Relaxed structures: GaAl2N3

Biaxial strain was applied to GaAl2N3 in the (001) plane. Positive strain is tensile. Indices refer to the conventional cell of the ordered crystal (Cm). On the hexagonal axes of the simpler crystal in which Al and Ga aren't told apart, (001) is of the type {10-11}. The atoms and the rest of the lattice relaxed, so that the only stress is the imposed one.

GaAl2N3 (Cm), -1% biaxial strain in the (001) plane, relaxed in PBE (VASP):
{"group": "Cm", "cell": {"a": 11.461, "b": 3.126, "c": 7.522, "beta": 104.67}, "sites": [["Al", "2a", 0.0559, 0, 0.6091], ["Al", "2a", 0.1112, 0, 0.2221], ["Al", "2a", 0.2207, 0.5, 0.9459], ["Al", "2a", 0.3901, 0, 0.2769], ["Ga", "2a", 0.2766, 0.5, 0.5542], ["Ga", "2a", 0.4441, 0, 0.8904], ["N", "2a", 0.0981, 0.5, 0.0761], ["N", "2a", 0.149, 0.5, 0.687], ["N", "2a", 0.2621, 0, 0.3961], ["N", "2a", 0.3147, 0, 0.0195], ["N", "2a", 0.4316, 0.5, 0.7337], ["N", "2a", 0.4861, 0.5, 0.3492]]}

GaAl2N3 (Cm), -0.5% biaxial strain in the (001) plane, relaxed in PBE (VASP):
{"group": "Cm", "cell": {"a": 11.519, "b": 3.142, "c": 7.5, "beta": 104.76}, "sites": [["Al", "2a", 0.0559, 0, 0.6094], ["Al", "2a", 0.1112, 0, 0.2222], ["Al", "2a", 0.2208, 0.5, 0.9461], ["Al", "2a", 0.3902, 0, 0.2771], ["Ga", "2a", 0.2766, 0.5, 0.5543], ["Ga", "2a", 0.4441, 0, 0.8905], ["N", "2a", 0.0983, 0.5, 0.0764], ["N", "2a", 0.1487, 0.5, 0.6864], ["N", "2a", 0.2622, 0, 0.3963], ["N", "2a", 0.3145, 0, 0.0188], ["N", "2a", 0.4317, 0.5, 0.7339], ["N", "2a", 0.4858, 0.5, 0.3485]]}

GaAl2N3 (Cm), +0.5% biaxial strain in the (001) plane, relaxed in PBE (VASP):
{"group": "Cm", "cell": {"a": 11.635, "b": 3.173, "c": 7.455, "beta": 104.94}, "sites": [["Al", "2a", 0.056, 0, 0.6098], ["Al", "2a", 0.1113, 0, 0.2224], ["Al", "2a", 0.221, 0.5, 0.9466], ["Al", "2a", 0.3902, 0, 0.2776], ["Ga", "2a", 0.2766, 0.5, 0.5546], ["Ga", "2a", 0.4443, 0, 0.8908], ["N", "2a", 0.0988, 0.5, 0.077], ["N", "2a", 0.1481, 0.5, 0.6853], ["N", "2a", 0.2624, 0, 0.3967], ["N", "2a", 0.3141, 0, 0.0176], ["N", "2a", 0.432, 0.5, 0.7343], ["N", "2a", 0.4852, 0.5, 0.3473]]}

GaAl2N3 (Cm), +1% biaxial strain in the (001) plane, relaxed in PBE (VASP):
{"group": "Cm", "cell": {"a": 11.692, "b": 3.189, "c": 7.433, "beta": 105.04}, "sites": [["Al", "2a", 0.056, 0, 0.61], ["Al", "2a", 0.1113, 0, 0.2225], ["Al", "2a", 0.2211, 0.5, 0.9468], ["Al", "2a", 0.3902, 0, 0.2778], ["Ga", "2a", 0.2766, 0.5, 0.5547], ["Ga", "2a", 0.4443, 0, 0.891], ["N", "2a", 0.099, 0.5, 0.0773], ["N", "2a", 0.1478, 0.5, 0.6847], ["N", "2a", 0.2626, 0, 0.397], ["N", "2a", 0.3139, 0, 0.017], ["N", "2a", 0.4322, 0.5, 0.7346], ["N", "2a", 0.485, 0.5, 0.3466]]}

GaAl2N3 (Cm), +1% biaxial strain in the (001) plane, other dimensions held, relaxed in PBE (VASP):
{"group": "Cm", "cell": {"a": 11.692, "b": 3.189, "c": 7.482, "beta": 105.0}, "sites": [["Al", "2a", 0.056, 0, 0.6099], ["Al", "2a", 0.1113, 0, 0.2224], ["Al", "2a", 0.221, 0.5, 0.9466], ["Al", "2a", 0.3901, 0, 0.2776], ["Ga", "2a", 0.2766, 0.5, 0.5546], ["Ga", "2a", 0.4443, 0, 0.8908], ["N", "2a", 0.0989, 0.5, 0.0771], ["N", "2a", 0.148, 0.5, 0.6851], ["N", "2a", 0.2625, 0, 0.3968], ["N", "2a", 0.3141, 0, 0.0175], ["N", "2a", 0.4321, 0.5, 0.7344], ["N", "2a", 0.4852, 0.5, 0.3472]]}
